Relaxed structures: VWO4

In VWO4, every W atom was replaced by Ti, Nb or Sn. Each began in the structure of VWO4, and the atoms and the lattice relaxed within its symmetry.

VWO4 (Pmn21), spin-polarized, relaxed in PBEsol:
{"group": "Pmn2_1", "cell": {"a": 2.79, "b": 9.719, "c": 4.939}, "sites": [["O", "2a", 0, 0.016, 0.3497], ["O", "2a", 0, 0.222, 0.7041], ["O", "2a", 0, 0.5216, 0.179], ["O", "2a", 0, 0.7373, 0.765], ["V", "2a", 0, 0.8986, 0.0529], ["W", "2a", 0, 0.3751, 0.4493]]}

VWO4 (Pmn21), spin-polarized, relaxed in r2SCAN (doubtful):
{"group": "Pmn2_1", "cell": {"a": 2.851, "b": 9.912, "c": 4.866}, "sites": [["O", "2a", 0, 0.0249, 0.2899], ["O", "2a", 0, 0.2151, 0.6997], ["O", "2a", 0, 0.5262, 0.2301], ["O", "2a", 0, 0.7161, 0.7784], ["V", "2a", 0, 0.9004, 0.9991], ["W", "2a", 0, 0.3747, 0.5028]]}

VWO4 (Pmn21), spin-polarized, relaxed in HSE06 (doubtful):
{"group": "Pmn2_1", "cell": {"a": 2.918, "b": 9.816, "c": 4.886}, "sites": [["O", "2a", 0, 0.0264, 0.2672], ["O", "2a", 0, 0.2171, 0.7114], ["O", "2a", 0, 0.5215, 0.2235], ["O", "2a", 0, 0.7084, 0.7961], ["V", "2a", 0, 0.9028, 0.9728], ["W", "2a", 0, 0.3723, 0.529]]}

VWO4 (Pmn21), spin-polarized, relaxed in HISS (doubtful):
{"group": "Pmn2_1", "cell": {"a": 3.139, "b": 9.576, "c": 4.75}, "sites": [["O", "2a", 0, 0.0278, 0.2833], ["O", "2a", 0, 0.2163, 0.7043], ["O", "2a", 0, 0.5217, 0.1967], ["O", "2a", 0, 0.7006, 0.8154], ["V", "2a", 0, 0.9034, 0.9803], ["W", "2a", 0, 0.3752, 0.5199]]}

TiVO4 (Pmn21), spin-polarized, relaxed in PBEsol:
{"group": "Pmn2_1", "cell": {"a": 2.885, "b": 9.319, "c": 4.851}, "sites": [["O", "2a", 0, 0.0177, 0.3719], ["O", "2a", 0, 0.2204, 0.7106], ["O", "2a", 0, 0.5172, 0.1256], ["O", "2a", 0, 0.7292, 0.7905], ["Ti", "2a", 0, 0.3841, 0.4143], ["V", "2a", 0, 0.8899, 0.0871]]}

TiVO4 (Pmn21), spin-polarized, relaxed in r2SCAN:
{"group": "Pmn2_1", "cell": {"a": 2.904, "b": 9.333, "c": 4.855}, "sites": [["O", "2a", 0, 0.0159, 0.3817], ["O", "2a", 0, 0.2211, 0.7103], ["O", "2a", 0, 0.5159, 0.1178], ["O", "2a", 0, 0.7293, 0.7894], ["Ti", "2a", 0, 0.3842, 0.4068], ["V", "2a", 0, 0.8897, 0.094]]}

TiVO4 (Pmn21), spin-polarized, relaxed in HSE06:
{"group": "Pmn2_1", "cell": {"a": 2.958, "b": 9.236, "c": 4.836}, "sites": [["O", "2a", 0, 0.0199, 0.3395], ["O", "2a", 0, 0.2151, 0.7028], ["O", "2a", 0, 0.518, 0.146], ["O", "2a", 0, 0.7247, 0.8026], ["Ti", "2a", 0, 0.3843, 0.4436], ["V", "2a", 0, 0.8914, 0.0655]]}

TiVO4 (Pmn21), spin-polarized, relaxed in HISS:
{"group": "Pmn2_1", "cell": {"a": 2.977, "b": 9.229, "c": 4.746}, "sites": [["O", "2a", 0, 0.0247, 0.3009], ["O", "2a", 0, 0.2068, 0.6935], ["O", "2a", 0, 0.5255, 0.1888], ["O", "2a", 0, 0.7182, 0.8097], ["Ti", "2a", 0, 0.383, 0.4989], ["V", "2a", 0, 0.8911, 0.0082]]}

NbVO4 (Pmn21), spin-polarized, relaxed in PBEsol:
{"group": "Pmn2_1", "cell": {"a": 3.022, "b": 9.709, "c": 4.824}, "sites": [["Nb", "2a", 0, 0.3708, 0.4757], ["O", "2a", 0, 0.0225, 0.3336], ["O", "2a", 0, 0.2137, 0.7042], ["O", "2a", 0, 0.5252, 0.1698], ["O", "2a", 0, 0.7182, 0.7833], ["V", "2a", 0, 0.9028, 0.0334]]}

NbVO4 (Pmn21), spin-polarized, relaxed in r2SCAN:
{"group": "Pmn2_1", "cell": {"a": 3.078, "b": 9.81, "c": 4.831}, "sites": [["Nb", "2a", 0, 0.3706, 0.4873], ["O", "2a", 0, 0.0237, 0.3226], ["O", "2a", 0, 0.215, 0.6993], ["O", "2a", 0, 0.5268, 0.1768], ["O", "2a", 0, 0.7093, 0.791], ["V", "2a", 0, 0.9059, 0.0229]]}

NbVO4 (Pmn21), spin-polarized, relaxed in HSE06:
{"group": "Pmn2_1", "cell": {"a": 3.083, "b": 9.76, "c": 4.908}, "sites": [["Nb", "2a", 0, 0.3718, 0.5019], ["O", "2a", 0, 0.0248, 0.3031], ["O", "2a", 0, 0.2142, 0.6937], ["O", "2a", 0, 0.528, 0.1908], ["O", "2a", 0, 0.7039, 0.8049], ["V", "2a", 0, 0.907, 0.0056]]}

NbVO4 (Pmn21), spin-polarized, relaxed in HISS:
{"group": "Pmn2_1", "cell": {"a": 3.084, "b": 9.738, "c": 4.894}, "sites": [["Nb", "2a", 0, 0.3726, 0.5013], ["O", "2a", 0, 0.0249, 0.3039], ["O", "2a", 0, 0.2151, 0.6911], ["O", "2a", 0, 0.5277, 0.1913], ["O", "2a", 0, 0.7026, 0.8067], ["V", "2a", 0, 0.9066, 0.0056]]}

VSnO4 (Pmn21), spin-polarized, relaxed in r2SCAN:
{"group": "Pmn2_1", "cell": {"a": 3.072, "b": 9.595, "c": 4.908}, "sites": [["O", "2a", 0, 0.0144, 0.3711], ["O", "2a", 0, 0.206, 0.7049], ["O", "2a", 0, 0.5168, 0.1131], ["O", "2a", 0, 0.7429, 0.7945], ["Sn", "2a", 0, 0.377, 0.4261], ["V", "2a", 0, 0.8981, 0.0901]]}

VSnO4 (Pmn21), spin-polarized, relaxed in HSE06:
{"group": "Pmn2_1", "cell": {"a": 3.079, "b": 9.614, "c": 4.906}, "sites": [["O", "2a", 0, 0.0174, 0.3403], ["O", "2a", 0, 0.1994, 0.6988], ["O", "2a", 0, 0.5221, 0.1445], ["O", "2a", 0, 0.7369, 0.8016], ["Sn", "2a", 0, 0.3777, 0.449], ["V", "2a", 0, 0.8997, 0.0657]]}

VSnO4 (Pmn21), spin-polarized, relaxed in HISS:
{"group": "Pmn2_1", "cell": {"a": 3.069, "b": 9.562, "c": 4.853}, "sites": [["O", "2a", 0, 0.0178, 0.3382], ["O", "2a", 0, 0.1998, 0.6989], ["O", "2a", 0, 0.5225, 0.1475], ["O", "2a", 0, 0.7357, 0.8024], ["Sn", "2a", 0, 0.3779, 0.4514], ["V", "2a", 0, 0.8992, 0.0615]]}

TiVO4 (Pmn21), held on the lattice of VWO4, spin-polarized, relaxed in PBEsol:
{"group": "Pmn2_1", "cell": {"a": 2.79, "b": 9.72, "c": 4.939}, "sites": [["O", "2a", 0, 0.0237, 0.3403], ["O", "2a", 0, 0.2123, 0.702], ["O", "2a", 0, 0.5238, 0.1584], ["O", "2a", 0, 0.7207, 0.7986], ["Ti", "2a", 0, 0.3872, 0.4339], ["V", "2a", 0, 0.8934, 0.067]]}

TiVO4 (Pmn21), held on the lattice of VWO4, spin-polarized, relaxed in r2SCAN:
{"group": "Pmn2_1", "cell": {"a": 2.851, "b": 9.914, "c": 4.866}, "sites": [["O", "2a", 0, 0.0252, 0.3335], ["O", "2a", 0, 0.2068, 0.6992], ["O", "2a", 0, 0.5264, 0.1687], ["O", "2a", 0, 0.7145, 0.799], ["Ti", "2a", 0, 0.3879, 0.4366], ["V", "2a", 0, 0.893, 0.0629]]}

TiVO4 (Pmn21), held on the lattice of VWO4, spin-polarized, relaxed in HSE06:
{"group": "Pmn2_1", "cell": {"a": 2.918, "b": 9.818, "c": 4.886}, "sites": [["O", "2a", 0, 0.0238, 0.3188], ["O", "2a", 0, 0.2037, 0.6891], ["O", "2a", 0, 0.5261, 0.1822], ["O", "2a", 0, 0.7107, 0.8122], ["Ti", "2a", 0, 0.3878, 0.457], ["V", "2a", 0, 0.8913, 0.0408]]}

TiVO4 (Pmn21), held on the lattice of VWO4, spin-polarized, relaxed in HISS:
{"group": "Pmn2_1", "cell": {"a": 2.922, "b": 9.795, "c": 4.871}, "sites": [["O", "2a", 0, 0.024, 0.3137], ["O", "2a", 0, 0.2028, 0.6849], ["O", "2a", 0, 0.5265, 0.1872], ["O", "2a", 0, 0.7097, 0.8166], ["Ti", "2a", 0, 0.3875, 0.4655], ["V", "2a", 0, 0.8909, 0.0321]]}
